Relaxed structures: Ti2HfCN2

In Ti2HfCN2, one N atom in 16 (site 3 of 3) was replaced by O, P or S. All runs used one cell of 48 atoms, in which the atoms and the lattice relaxed.

Ti2HfCN2 (P-3m1), relaxed in r2SCAN:
{"group": "P-3m1", "cell": {"a": 3.101, "c": 15.082}, "sites": [["C", "2d", "1/3", "2/3", 0.6796], ["Hf", "2d", "1/3", "2/3", 0.4079], ["N", "1a", 0, 0, 0], ["N", "1b", 0, 0, 0.5], ["N", "2d", "1/3", "2/3", 0.1572], ["Ti", "2c", 0, 0, 0.24], ["Ti", "2d", "1/3", "2/3", 0.9204]]}

Ti2HfCN2 (P-3m1), relaxed in PBEsol:
{"group": "P-3m1", "cell": {"a": 3.081, "c": 14.979}, "sites": [["C", "2d", "1/3", "2/3", 0.6804], ["Hf", "2d", "1/3", "2/3", 0.408], ["N", "1a", 0, 0, 0], ["N", "1b", 0, 0, 0.5], ["N", "2d", "1/3", "2/3", 0.1571], ["Ti", "2c", 0, 0, 0.2392], ["Ti", "2d", "1/3", "2/3", 0.9206]]}

Ti2HfCN2 (P-3m1), relaxed in HSE06:
{"group": "P-3m1", "cell": {"a": 3.089, "c": 15.016}, "sites": [["C", "2d", "1/3", "2/3", 0.6809], ["Hf", "2d", "1/3", "2/3", 0.4076], ["N", "1a", 0, 0, 0], ["N", "1b", 0, 0, 0.5], ["N", "2d", "1/3", "2/3", 0.1568], ["Ti", "2c", 0, 0, 0.2394], ["Ti", "2d", "1/3", "2/3", 0.921]]}

Ti2HfCN2 (P-3m1), relaxed in HISS:
{"group": "P-3m1", "cell": {"a": 3.079, "c": 14.974}, "sites": [["C", "2d", "1/3", "2/3", 0.319], ["Hf", "2d", "1/3", "2/3", 0.5925], ["N", "1a", 0, 0, 0], ["N", "1b", 0, 0, 0.5], ["N", "2d", "1/3", "2/3", 0.8433], ["Ti", "2c", 0, 0, 0.2395], ["Ti", "2d", "1/3", "2/3", 0.0788]]}

O substituting for N (site 3 of 3) in Ti2HfCN2 (P-3m1), 1 in 16, relaxed in r2SCAN:
{"group": "P-3m1", "cell": {"a": 6.202, "c": 15.096}, "sites": [["C", "2d", "1/3", "2/3", 0.3201], ["C", "6i", 0.1665, 0.333, 0.6796], ["Hf", "2d", "1/3", "2/3", 0.5915], ["Hf", "6i", 0.1688, 0.3376, 0.4054], ["N", "1a", 0, 0, 0], ["N", "2d", "1/3", "2/3", 0.843], ["N", "3e", 0, 0.5, 0], ["N", "3f", 0, 0.5, 0.5], ["N", "6i", 0.1665, 0.333, 0.1569], ["O", "1b", 0, 0, 0.5], ["Ti", "2c", 0, 0, 0.2396], ["Ti", "2d", "1/3", "2/3", 0.0795], ["Ti", "6i", 0.0007, 0.5003, 0.7602], ["Ti", "6i", 0.1669, 0.3338, 0.9204]]}

O substituting for N (site 3 of 3) in Ti2HfCN2 (P-3m1), 1 in 16, relaxed in PBEsol:
{"group": "P-3m1", "cell": {"a": 6.161, "c": 14.99}, "sites": [["C", "2d", "1/3", "2/3", 0.3192], ["C", "6i", 0.1665, 0.3331, 0.6805], ["Hf", "2d", "1/3", "2/3", 0.5914], ["Hf", "6i", 0.1687, 0.3374, 0.4058], ["N", "1a", 0, 0, 0], ["N", "2d", "1/3", "2/3", 0.843], ["N", "3e", 0, 0.5, 0], ["N", "3f", 0, 0.5, 0.5], ["N", "6i", 0.1665, 0.333, 0.1569], ["O", "1b", 0, 0, 0.5], ["Ti", "2c", 0, 0, 0.2389], ["Ti", "2d", "1/3", "2/3", 0.0793], ["Ti", "6i", 0.0006, 0.5003, 0.7609], ["Ti", "6i", 0.1669, 0.3338, 0.9207]]}

O substituting for N (site 3 of 3) in Ti2HfCN2 (P-3m1), 1 in 16, relaxed in HSE06:
{"group": "P-3m1", "cell": {"a": 6.176, "c": 15.033}, "sites": [["C", "2d", "1/3", "2/3", 0.3187], ["C", "6i", 0.1665, 0.333, 0.6809], ["Hf", "2d", "1/3", "2/3", 0.5917], ["Hf", "6i", 0.1688, 0.3375, 0.4052], ["N", "1a", 0, 0, 0], ["N", "2d", "1/3", "2/3", 0.8434], ["N", "3e", 0, 0.5, 0], ["N", "3f", 0, 0.5, 0.5], ["N", "6i", 0.1664, 0.3328, 0.1565], ["O", "1b", 0, 0, 0.5], ["Ti", "2c", 0, 0, 0.2389], ["Ti", "2d", "1/3", "2/3", 0.0789], ["Ti", "6i", 0.0006, 0.5003, 0.7607], ["Ti", "6i", 0.1671, 0.3343, 0.9211]]}

O substituting for N (site 3 of 3) in Ti2HfCN2 (P-3m1), 1 in 16, relaxed in HISS:
{"group": "P-3m1", "cell": {"a": 6.154, "c": 14.999}, "sites": [["C", "2d", "1/3", "2/3", 0.3186], ["C", "6i", 0.1665, 0.333, 0.681], ["Hf", "2d", "1/3", "2/3", 0.5919], ["Hf", "6i", 0.1688, 0.3376, 0.4051], ["N", "1a", 0, 0, 0], ["N", "2d", "1/3", "2/3", 0.8435], ["N", "3e", 0, 0.5, 0], ["N", "3f", 0, 0.5, 0.5], ["N", "6i", 0.1664, 0.3328, 0.1565], ["O", "1b", 0, 0, 0.5], ["Ti", "2c", 0, 0, 0.2392], ["Ti", "2d", "1/3", "2/3", 0.0786], ["Ti", "6i", 0.0005, 0.5002, 0.7604], ["Ti", "6i", 0.167, 0.3341, 0.9213]]}

P substituting for N (site 3 of 3) in Ti2HfCN2 (P-3m1), 1 in 16, relaxed in r2SCAN:
{"group": "P-3m1", "cell": {"a": 6.248, "c": 15.215}, "sites": [["C", "2d", "1/3", "2/3", 0.3132], ["C", "6i", 0.1678, 0.3356, 0.6825], ["Hf", "2d", "1/3", "2/3", 0.5909], ["Hf", "6i", 0.1725, 0.345, 0.4006], ["N", "1a", 0, 0, 0], ["N", "2d", "1/3", "2/3", 0.8451], ["N", "3e", 0, 0.5, 0], ["N", "3f", 0, 0.5, 0.5], ["N", "6i", 0.1661, 0.3322, 0.155], ["P", "1b", 0, 0, 0.5], ["Ti", "2c", 0, 0, 0.2366], ["Ti", "2d", "1/3", "2/3", 0.0786], ["Ti", "6i", 0.004, 0.502, 0.7631], ["Ti", "6i", 0.1667, 0.3334, 0.9213]]}

P substituting for N (site 3 of 3) in Ti2HfCN2 (P-3m1), 1 in 16, relaxed in PBEsol:
{"group": "P-3m1", "cell": {"a": 6.205, "c": 15.107}, "sites": [["C", "2d", "1/3", "2/3", 0.3122], ["C", "6i", 0.1677, 0.3355, 0.6832], ["Hf", "2d", "1/3", "2/3", 0.591], ["Hf", "6i", 0.1727, 0.3455, 0.4005], ["N", "1a", 0, 0, 0], ["N", "2d", "1/3", "2/3", 0.8451], ["N", "3e", 0, 0.5, 0], ["N", "3f", 0, 0.5, 0.5], ["N", "6i", 0.1662, 0.3324, 0.155], ["P", "1b", 0, 0, 0.5], ["Ti", "2c", 0, 0, 0.236], ["Ti", "2d", "1/3", "2/3", 0.0784], ["Ti", "6i", 0.0039, 0.502, 0.7641], ["Ti", "6i", 0.1667, 0.3333, 0.9215]]}

P substituting for N (site 3 of 3) in Ti2HfCN2 (P-3m1), 1 in 16, relaxed in HSE06:
{"group": "P-3m1", "cell": {"a": 6.221, "c": 15.155}, "sites": [["C", "2d", "1/3", "2/3", 0.3119], ["C", "6i", 0.1678, 0.3356, 0.6838], ["Hf", "2d", "1/3", "2/3", 0.591], ["Hf", "6i", 0.1725, 0.3451, 0.4002], ["N", "1a", 0, 0, 0], ["N", "2d", "1/3", "2/3", 0.8454], ["N", "3e", 0, 0.5, 0], ["N", "3f", 0, 0.5, 0.5], ["N", "6i", 0.166, 0.332, 0.1546], ["P", "1b", 0, 0, 0.5], ["Ti", "2c", 0, 0, 0.2361], ["Ti", "2d", "1/3", "2/3", 0.0779], ["Ti", "6i", 0.004, 0.502, 0.7637], ["Ti", "6i", 0.1668, 0.3336, 0.9218]]}

P substituting for N (site 3 of 3) in Ti2HfCN2 (P-3m1), 1 in 16, relaxed in HISS:
{"group": "P-3m1", "cell": {"a": 6.2, "c": 15.114}, "sites": [["C", "2d", "1/3", "2/3", 0.3118], ["C", "6i", 0.1678, 0.3357, 0.6839], ["Hf", "2d", "1/3", "2/3", 0.5911], ["Hf", "6i", 0.1725, 0.345, 0.4003], ["N", "1a", 0, 0, 0], ["N", "2d", "1/3", "2/3", 0.8455], ["N", "3e", 0, 0.5, 0], ["N", "3f", 0, 0.5, 0.5], ["N", "6i", 0.166, 0.332, 0.1546], ["P", "1b", 0, 0, 0.5], ["Ti", "2c", 0, 0, 0.2364], ["Ti", "2d", "1/3", "2/3", 0.0776], ["Ti", "6i", 0.0038, 0.5019, 0.7634], ["Ti", "6i", 0.1667, 0.3333, 0.922]]}

S substituting for N (site 3 of 3) in Ti2HfCN2 (P-3m1), 1 in 16, relaxed in r2SCAN:
{"group": "P-3m1", "cell": {"a": 6.241, "c": 15.217}, "sites": [["C", "2d", "1/3", "2/3", 0.3131], ["C", "6i", 0.1675, 0.3351, 0.6821], ["Hf", "2d", "1/3", "2/3", 0.5906], ["Hf", "6i", 0.1732, 0.3464, 0.3993], ["N", "1a", 0, 0, 0], ["N", "2d", "1/3", "2/3", 0.8452], ["N", "3e", 0, 0.5, 0], ["N", "3f", 0, 0.5, 0.5], ["N", "6i", 0.1661, 0.3322, 0.155], ["S", "1b", 0, 0, 0.5], ["Ti", "2c", 0, 0, 0.2366], ["Ti", "2d", "1/3", "2/3", 0.0787], ["Ti", "6i", 0.0039, 0.5019, 0.7629], ["Ti", "6i", 0.1667, 0.3334, 0.9212]]}

S substituting for N (site 3 of 3) in Ti2HfCN2 (P-3m1), 1 in 16, relaxed in PBEsol:
{"group": "P-3m1", "cell": {"a": 6.199, "c": 15.108}, "sites": [["C", "2d", "1/3", "2/3", 0.3122], ["C", "6i", 0.1675, 0.335, 0.6829], ["Hf", "2d", "1/3", "2/3", 0.5908], ["Hf", "6i", 0.1732, 0.3464, 0.3996], ["N", "1a", 0, 0, 0], ["N", "2d", "1/3", "2/3", 0.8452], ["N", "3e", 0, 0.5, 0], ["N", "3f", 0, 0.5, 0.5], ["N", "6i", 0.1661, 0.3323, 0.155], ["S", "1b", 0, 0, 0.5], ["Ti", "2c", 0, 0, 0.236], ["Ti", "2d", "1/3", "2/3", 0.0786], ["Ti", "6i", 0.0036, 0.5018, 0.7637], ["Ti", "6i", 0.1667, 0.3334, 0.9214]]}

S substituting for N (site 3 of 3) in Ti2HfCN2 (P-3m1), 1 in 16, relaxed in HSE06:
{"group": "P-3m1", "cell": {"a": 6.214, "c": 15.158}, "sites": [["C", "2d", "1/3", "2/3", 0.3118], ["C", "6i", 0.1676, 0.3352, 0.6835], ["Hf", "2d", "1/3", "2/3", 0.5908], ["Hf", "6i", 0.1732, 0.3463, 0.399], ["N", "1a", 0, 0, 0], ["N", "2d", "1/3", "2/3", 0.8456], ["N", "3e", 0, 0.5, 0], ["N", "3f", 0, 0.5, 0.5], ["N", "6i", 0.166, 0.332, 0.1547], ["S", "1b", 0, 0, 0.5], ["Ti", "2c", 0, 0, 0.2361], ["Ti", "2d", "1/3", "2/3", 0.0781], ["Ti", "6i", 0.0036, 0.5018, 0.7634], ["Ti", "6i", 0.1667, 0.3334, 0.9218]]}

S substituting for N (site 3 of 3) in Ti2HfCN2 (P-3m1), 1 in 16, relaxed in HISS:
{"group": "P-3m1", "cell": {"a": 6.191, "c": 15.124}, "sites": [["C", "2d", "1/3", "2/3", 0.3117], ["C", "6i", 0.1676, 0.3352, 0.6836], ["Hf", "2d", "1/3", "2/3", 0.5909], ["Hf", "6i", 0.1732, 0.3464, 0.399], ["N", "1a", 0, 0, 0], ["N", "2d", "1/3", "2/3", 0.8457], ["N", "3e", 0, 0.5, 0], ["N", "3f", 0, 0.5, 0.5], ["N", "6i", 0.166, 0.3319, 0.1547], ["S", "1b", 0, 0, 0.5], ["Ti", "2c", 0, 0, 0.2364], ["Ti", "2d", "1/3", "2/3", 0.0778], ["Ti", "6i", 0.0035, 0.5017, 0.763], ["Ti", "6i", 0.1666, 0.3331, 0.9221]]}
